Relaxed structures: Cd4S3Se

One point defect at a time was put into Cd4S3Se: Cd vacancy (site 2 of 4); Cd vacancy (site 3 of 4). The perfect cell has 32 atoms. Its lattice was held, and the atoms relaxed.

A neutral Cd vacancy (site 2 of 4) in Cd4S3Se (P3m1), 32-atom cell, relaxed in r2SCAN (VASP):
{"group": "P3m1", "cell": {"a": 8.42, "c": 13.709}, "sites": [["Cd", "1a", 0, 0, 0.4969], ["Cd", "1c", "2/3", "1/3", 0.2493], ["Cd", "1c", "2/3", "1/3", 0.7416], ["Cd", "3d", 0.0006, 0.5003, 0.4971], ["Cd", "3d", 0.0079, 0.5039, 0.0071], ["Cd", "3d", 0.1602, 0.3205, 0.2497], ["Cd", "3d", 0.166, 0.3321, 0.7478], ["S", "1a", 0, 0, 0.1829], ["S", "1a", 0, 0, 0.6839], ["S", "1c", "2/3", "1/3", 0.4379], ["S", "3d", 0.0017, 0.5008, 0.6852], ["S", "3d", 0.0022, 0.5011, 0.1931], ["S", "3d", 0.1666, 0.3333, 0.438], ["Se", "1c", "2/3", "1/3", 0.9374], ["Se", "3d", 0.1558, 0.3115, 0.9412]]}

A neutral Cd vacancy (site 2 of 4) in Cd4S3Se (P3m1), 32-atom cell, relaxed in PBEsol (VASP):
{"group": "P3m1", "cell": {"a": 8.345, "c": 13.603}, "sites": [["Cd", "1a", 0, 0, 0.2489], ["Cd", "1a", 0, 0, 0.7417], ["Cd", "1b", "1/3", "2/3", 0.4973], ["Cd", "3d", 0.0016, 0.5008, 0.7492], ["Cd", "3d", 0.0138, 0.5069, 0.2493], ["Cd", "3d", 0.334, 0.167, 0.4975], ["Cd", "3d", 0.3433, 0.1717, 0.0062], ["S", "1a", 0, 0, 0.4375], ["S", "1b", "1/3", "2/3", 0.1797], ["S", "1b", "1/3", "2/3", 0.684], ["S", "3d", 0.0002, 0.5001, 0.4376], ["S", "3d", 0.3356, 0.1678, 0.6856], ["S", "3d", 0.3358, 0.1679, 0.1924], ["Se", "1a", 0, 0, 0.9374], ["Se", "3d", 0.0292, 0.5146, 0.9425]]}

A neutral Cd vacancy (site 3 of 4) in Cd4S3Se (P3m1), 32-atom cell, relaxed in r2SCAN (VASP):
{"group": "P3m1", "cell": {"a": 8.42, "c": 13.709}, "sites": [["Cd", "1a", 0, 0, 0.2555], ["Cd", "1b", "1/3", "2/3", 0.0061], ["Cd", "1b", "1/3", "2/3", 0.4992], ["Cd", "3d", 0.3164, 0.1582, 0.0068], ["Cd", "3d", 0.3327, 0.1663, 0.5043], ["Cd", "3d", 0.5001, 0.0002, 0.2533], ["Cd", "3d", 0.5035, 0.0069, 0.7385], ["S", "1a", 0, 0, 0.4404], ["S", "1b", "1/3", "2/3", 0.1926], ["S", "1b", "1/3", "2/3", 0.6863], ["S", "3d", 0.3293, 0.1646, 0.6876], ["S", "3d", 0.3321, 0.1661, 0.1927], ["S", "3d", 0.5005, 0.0009, 0.4396], ["Se", "1a", 0, 0, 0.9161], ["Se", "3d", 0.5015, 0.003, 0.9364]]}

A neutral Cd vacancy (site 3 of 4) in Cd4S3Se (P3m1), 32-atom cell, relaxed in PBEsol (VASP):
{"group": "P3m1", "cell": {"a": 8.345, "c": 13.603}, "sites": [["Cd", "1a", 0, 0, 0.2561], ["Cd", "1b", "1/3", "2/3", 0.0064], ["Cd", "1b", "1/3", "2/3", 0.4995], ["Cd", "3d", 0.3148, 0.1574, 0.0065], ["Cd", "3d", 0.3327, 0.1664, 0.5054], ["Cd", "3d", 0.5002, 0.0005, 0.2535], ["Cd", "3d", 0.5041, 0.0082, 0.7376], ["S", "1a", 0, 0, 0.4409], ["S", "1b", "1/3", "2/3", 0.1927], ["S", "1b", "1/3", "2/3", 0.6865], ["S", "3d", 0.3252, 0.1626, 0.6888], ["S", "3d", 0.3318, 0.1659, 0.1923], ["S", "3d", 0.5007, 0.0014, 0.4398], ["Se", "1a", 0, 0, 0.9125], ["Se", "3d", 0.5016, 0.0032, 0.9357]]}
